Relaxed structures: Ge

In pure Ge, every Ge atom was replaced by Si or Sn. Each began in the structure of Ge, and the atoms and the lattice relaxed within its symmetry.

Si (P63/mmc), relaxed in optB88-vdW (CP2K):
{"group": "P6_3/mmc", "cell": {"a": 3.853, "c": 12.666}, "sites": [["Si", "4e", 0, 0, 0.0932], ["Si", "4f", "1/3", "2/3", 0.1559]]}

Sn (P63/mmc), relaxed in optB88-vdW (CP2K):
{"group": "P6_3/mmc", "cell": {"a": 4.729, "c": 15.504}, "sites": [["Sn", "4e", 0, 0, 0.0932], ["Sn", "4f", "1/3", "2/3", 0.1558]]}
